Relaxed structures: Si2COS

A uniaxial stress strained Si2COS along [010]. Positive strain is tensile. Indices refer to the conventional cell of the ordered crystal (Cc). The atoms and the rest of the lattice relaxed, so that the only stress is the imposed one.

Si2COS (Cc), -0.8% uniaxial strain along [010], relaxed in PBEsol (VASP):
{"group": "Cc", "cell": {"a": 9.334, "b": 6.126, "c": 5.452, "beta": 93.01}, "sites": [["C", "4a", 0.1979, 0.119, 0.6156], ["O", "4a", 0, 0.2361, 0.204], ["S", "4a", 0.3184, 0.3485, 0.142], ["Si", "4a", 0.1552, 0.1183, 0.2903], ["Si", "4a", 0.3284, 0.3008, 0.7408]]}

Si2COS (Cc), -1.6% uniaxial strain along [010], relaxed in PBEsol (VASP):
{"group": "Cc", "cell": {"a": 9.346, "b": 6.076, "c": 5.453, "beta": 92.97}, "sites": [["C", "4a", 0.1968, 0.1197, 0.6156], ["O", "4a", 0, 0.2397, 0.2039], ["S", "4a", 0.3199, 0.3472, 0.1424], ["Si", "4a", 0.1546, 0.1198, 0.2902], ["Si", "4a", 0.3288, 0.2999, 0.7406]]}

Si2COS (Cc), -2.4% uniaxial strain along [010], relaxed in PBEsol (VASP):
{"group": "Cc", "cell": {"a": 9.359, "b": 6.027, "c": 5.453, "beta": 92.94}, "sites": [["C", "4a", 0.1956, 0.1206, 0.6156], ["O", "4a", 0, 0.2432, 0.2037], ["S", "4a", 0.3213, 0.3456, 0.1429], ["Si", "4a", 0.1539, 0.1212, 0.2901], ["Si", "4a", 0.3291, 0.299, 0.7405]]}

Si2COS (Cc), -2.4% uniaxial strain along [010], other dimensions held, relaxed in PBEsol (VASP):
{"group": "Cc", "cell": {"a": 9.32, "b": 6.027, "c": 5.451, "beta": 93.04}, "sites": [["C", "4a", 0.1949, 0.1206, 0.6156], ["O", "4a", 0, 0.2448, 0.2028], ["S", "4a", 0.3221, 0.3456, 0.1435], ["Si", "4a", 0.154, 0.1214, 0.2899], ["Si", "4a", 0.3289, 0.299, 0.7409]]}
